Relaxed structures: K2PbSnBi2

In K2PbSnBi2, every Pb atom was replaced by Zn, Ge or Cd. Each began in the structure of K2PbSnBi2, and the atoms and the lattice relaxed within its symmetry.

K2PbSnBi2 (P3m1), relaxed in PBEsol (our DFT code):
{"group": "P3m1", "cell": {"a": 4.542, "c": 12.877}, "sites": [["Bi", "1b", "1/3", "2/3", 0.3232], ["Bi", "1c", "2/3", "1/3", 0.8258], ["K", "1b", "1/3", "2/3", 0.0131], ["K", "1c", "2/3", "1/3", 0.5115], ["Pb", "1a", 0, 0, 0.7075], ["Sn", "1a", 0, 0, 0.2102]]}

K2PbSnBi2 (P3m1), relaxed in optB86b-vdW (VASP):
{"group": "P3m1", "cell": {"a": 4.583, "c": 12.817}, "sites": [["Bi", "1b", "1/3", "2/3", 0.3247], ["Bi", "1c", "2/3", "1/3", 0.8268], ["K", "1b", "1/3", "2/3", 0.0128], ["K", "1c", "2/3", "1/3", 0.5115], ["Pb", "1a", 0, 0, 0.7062], ["Sn", "1a", 0, 0, 0.2093]]}

K2PbSnBi2 (P3m1), relaxed in HSE06 (our DFT code):
{"group": "P3m1", "cell": {"a": 4.564, "c": 13.174}, "sites": [["Bi", "1b", "1/3", "2/3", 0.3219], ["Bi", "1c", "2/3", "1/3", 0.824], ["K", "1b", "1/3", "2/3", 0.0128], ["K", "1c", "2/3", "1/3", 0.5116], ["Pb", "1a", 0, 0, 0.709], ["Sn", "1a", 0, 0, 0.212]]}

K2PbSnBi2 (P3m1), relaxed in HISS (our DFT code):
{"group": "P3m1", "cell": {"a": 4.539, "c": 13.219}, "sites": [["Bi", "1b", "1/3", "2/3", 0.3212], ["Bi", "1c", "2/3", "1/3", 0.8231], ["K", "1b", "1/3", "2/3", 0.0128], ["K", "1c", "2/3", "1/3", 0.512], ["Pb", "1a", 0, 0, 0.7095], ["Sn", "1a", 0, 0, 0.2128]]}

K2PbSnBi2 (P3m1), relaxed in PBEsol+D3(BJ) (SIESTA):
{"group": "P3m1", "cell": {"a": 4.502, "c": 12.33}, "sites": [["Bi", "1b", "1/3", "2/3", 0.3268], ["Bi", "1c", "2/3", "1/3", 0.8291], ["K", "1b", "1/3", "2/3", 0.013], ["K", "1c", "2/3", "1/3", 0.5118], ["Pb", "1a", 0, 0, 0.7037], ["Sn", "1a", 0, 0, 0.207]]}

K2ZnSnBi2 (P3m1), relaxed in optB86b-vdW (VASP):
{"group": "P3m1", "cell": {"a": 4.635, "c": 12.26}, "sites": [["Bi", "1b", "1/3", "2/3", 0.3207], ["Bi", "1c", "2/3", "1/3", 0.7945], ["K", "1b", "1/3", "2/3", 0.9943], ["K", "1c", "2/3", "1/3", 0.512], ["Sn", "1a", 0, 0, 0.2012], ["Zn", "1a", 0, 0, 0.7686]]}

K2ZnSnBi2 (P3m1), relaxed in r2SCAN (our DFT code):
{"group": "P3m1", "cell": {"a": 4.619, "c": 12.449}, "sites": [["Bi", "1b", "1/3", "2/3", 0.3192], ["Bi", "1c", "2/3", "1/3", 0.7911], ["K", "1b", "1/3", "2/3", 0.9932], ["K", "1c", "2/3", "1/3", 0.5109], ["Sn", "1a", 0, 0, 0.2033], ["Zn", "1a", 0, 0, 0.7736]]}

K2ZnSnBi2 (P3m1), relaxed in HSE06 (our DFT code):
{"group": "P3m1", "cell": {"a": 4.627, "c": 12.546}, "sites": [["Bi", "1b", "1/3", "2/3", 0.3188], ["Bi", "1c", "2/3", "1/3", 0.7902], ["K", "1b", "1/3", "2/3", 0.9929], ["K", "1c", "2/3", "1/3", 0.5109], ["Sn", "1a", 0, 0, 0.2049], ["Zn", "1a", 0, 0, 0.7736]]}

K2ZnSnBi2 (P3m1), relaxed in HISS (our DFT code):
{"group": "P3m1", "cell": {"a": 4.598, "c": 12.588}, "sites": [["Bi", "1b", "1/3", "2/3", 0.3183], ["Bi", "1c", "2/3", "1/3", 0.7891], ["K", "1b", "1/3", "2/3", 0.9923], ["K", "1c", "2/3", "1/3", 0.5115], ["Sn", "1a", 0, 0, 0.2057], ["Zn", "1a", 0, 0, 0.7743]]}

K2GeSnBi2 (P3m1), relaxed in optB86b-vdW (VASP):
{"group": "P3m1", "cell": {"a": 4.394, "c": 12.984}, "sites": [["Bi", "1b", "1/3", "2/3", 0.3272], ["Bi", "1c", "2/3", "1/3", 0.8129], ["Ge", "1a", 0, 0, 0.7067], ["K", "1b", "1/3", "2/3", 0.0113], ["K", "1c", "2/3", "1/3", 0.5247], ["Sn", "1a", 0, 0, 0.2085]]}

K2GeSnBi2 (P3m1), relaxed in r2SCAN (our DFT code):
{"group": "P3m1", "cell": {"a": 4.391, "c": 13.108}, "sites": [["Bi", "1b", "1/3", "2/3", 0.3254], ["Bi", "1c", "2/3", "1/3", 0.8107], ["Ge", "1a", 0, 0, 0.708], ["K", "1b", "1/3", "2/3", 0.0118], ["K", "1c", "2/3", "1/3", 0.5254], ["Sn", "1a", 0, 0, 0.21]]}

K2GeSnBi2 (P3m1), relaxed in HSE06 (our DFT code):
{"group": "P3m1", "cell": {"a": 4.373, "c": 13.265}, "sites": [["Bi", "1b", "1/3", "2/3", 0.3244], ["Bi", "1c", "2/3", "1/3", 0.8098], ["Ge", "1a", 0, 0, 0.7086], ["K", "1b", "1/3", "2/3", 0.0122], ["K", "1c", "2/3", "1/3", 0.5253], ["Sn", "1a", 0, 0, 0.211]]}

K2GeSnBi2 (P3m1), relaxed in HISS (our DFT code):
{"group": "P3m1", "cell": {"a": 4.353, "c": 13.278}, "sites": [["Bi", "1b", "1/3", "2/3", 0.3239], ["Bi", "1c", "2/3", "1/3", 0.8092], ["Ge", "1a", 0, 0, 0.7094], ["K", "1b", "1/3", "2/3", 0.012], ["K", "1c", "2/3", "1/3", 0.5252], ["Sn", "1a", 0, 0, 0.2117]]}

K2CdSnBi2 (P3m1), relaxed in optB86b-vdW (VASP):
{"group": "P3m1", "cell": {"a": 4.817, "c": 11.905}, "sites": [["Bi", "1b", "1/3", "2/3", 0.321], ["Bi", "1c", "2/3", "1/3", 0.8038], ["Cd", "1a", 0, 0, 0.7576], ["K", "1b", "1/3", "2/3", 0.9976], ["K", "1c", "2/3", "1/3", 0.5079], ["Sn", "1a", 0, 0, 0.2034]]}

K2CdSnBi2 (P3m1), relaxed in r2SCAN (our DFT code):
{"group": "P3m1", "cell": {"a": 4.811, "c": 12.124}, "sites": [["Bi", "1b", "1/3", "2/3", 0.3195], ["Bi", "1c", "2/3", "1/3", 0.8], ["Cd", "1a", 0, 0, 0.7625], ["K", "1b", "1/3", "2/3", 0.9966], ["K", "1c", "2/3", "1/3", 0.5071], ["Sn", "1a", 0, 0, 0.2056]]}

K2CdSnBi2 (P3m1), relaxed in HSE06 (our DFT code):
{"group": "P3m1", "cell": {"a": 4.81, "c": 12.257}, "sites": [["Bi", "1b", "1/3", "2/3", 0.3188], ["Bi", "1c", "2/3", "1/3", 0.7986], ["Cd", "1a", 0, 0, 0.7636], ["K", "1b", "1/3", "2/3", 0.996], ["K", "1c", "2/3", "1/3", 0.5074], ["Sn", "1a", 0, 0, 0.2069]]}

K2CdSnBi2 (P3m1), relaxed in HISS (our DFT code):
{"group": "P3m1", "cell": {"a": 4.781, "c": 12.317}, "sites": [["Bi", "1b", "1/3", "2/3", 0.3183], ["Bi", "1c", "2/3", "1/3", 0.7972], ["Cd", "1a", 0, 0, 0.7644], ["K", "1b", "1/3", "2/3", 0.9956], ["K", "1c", "2/3", "1/3", 0.508], ["Sn", "1a", 0, 0, 0.2077]]}

K2CdSnBi2 (P3m1), relaxed in PBEsol+D3(BJ) (SIESTA):
{"group": "P3m1", "cell": {"a": 4.727, "c": 11.386}, "sites": [["Bi", "1b", "1/3", "2/3", 0.3227], ["Bi", "1c", "2/3", "1/3", 0.8075], ["Cd", "1a", 0, 0, 0.7558], ["K", "1b", "1/3", "2/3", 0.9972], ["K", "1c", "2/3", "1/3", 0.5085], ["Sn", "1a", 0, 0, 0.1996]]}

K2CdSnBi2 (P3m1), held on the lattice of K2PbSnBi2, relaxed in PBEsol (our DFT code):
{"group": "P3m1", "cell": {"a": 4.554, "c": 12.814}, "sites": [["Bi", "1b", "1/3", "2/3", 0.3224], ["Bi", "1c", "2/3", "1/3", 0.8008], ["Cd", "1a", 0, 0, 0.7434], ["K", "1b", "1/3", "2/3", 0.0007], ["K", "1c", "2/3", "1/3", 0.5153], ["Sn", "1a", 0, 0, 0.2088]]}

K2CdSnBi2 (P3m1), held on the lattice of K2PbSnBi2, relaxed in optB86b-vdW (VASP):
{"group": "P3m1", "cell": {"a": 4.594, "c": 12.757}, "sites": [["Bi", "1b", "1/3", "2/3", 0.3239], ["Bi", "1c", "2/3", "1/3", 0.8026], ["Cd", "1a", 0, 0, 0.7399], ["K", "1b", "1/3", "2/3", 0.0011], ["K", "1c", "2/3", "1/3", 0.5161], ["Sn", "1a", 0, 0, 0.2078]]}

K2CdSnBi2 (P3m1), held on the lattice of K2PbSnBi2, relaxed in r2SCAN (our DFT code):
{"group": "P3m1", "cell": {"a": 4.596, "c": 12.923}, "sites": [["Bi", "1b", "1/3", "2/3", 0.3225], ["Bi", "1c", "2/3", "1/3", 0.7995], ["Cd", "1a", 0, 0, 0.7462], ["K", "1b", "1/3", "2/3", 0.9973], ["K", "1c", "2/3", "1/3", 0.516], ["Sn", "1a", 0, 0, 0.2098]]}

K2CdSnBi2 (P3m1), held on the lattice of K2PbSnBi2, relaxed in HSE06 (our DFT code):
{"group": "P3m1", "cell": {"a": 4.576, "c": 13.116}, "sites": [["Bi", "1b", "1/3", "2/3", 0.3224], ["Bi", "1c", "2/3", "1/3", 0.799], ["Cd", "1a", 0, 0, 0.7462], ["K", "1b", "1/3", "2/3", 0.9954], ["K", "1c", "2/3", "1/3", 0.5167], ["Sn", "1a", 0, 0, 0.2116]]}

K2CdSnBi2 (P3m1), held on the lattice of K2PbSnBi2, relaxed in HISS (our DFT code):
{"group": "P3m1", "cell": {"a": 4.55, "c": 13.162}, "sites": [["Bi", "1b", "1/3", "2/3", 0.322], ["Bi", "1c", "2/3", "1/3", 0.798], ["Cd", "1a", 0, 0, 0.7475], ["K", "1b", "1/3", "2/3", 0.9944], ["K", "1c", "2/3", "1/3", 0.517], ["Sn", "1a", 0, 0, 0.2125]]}
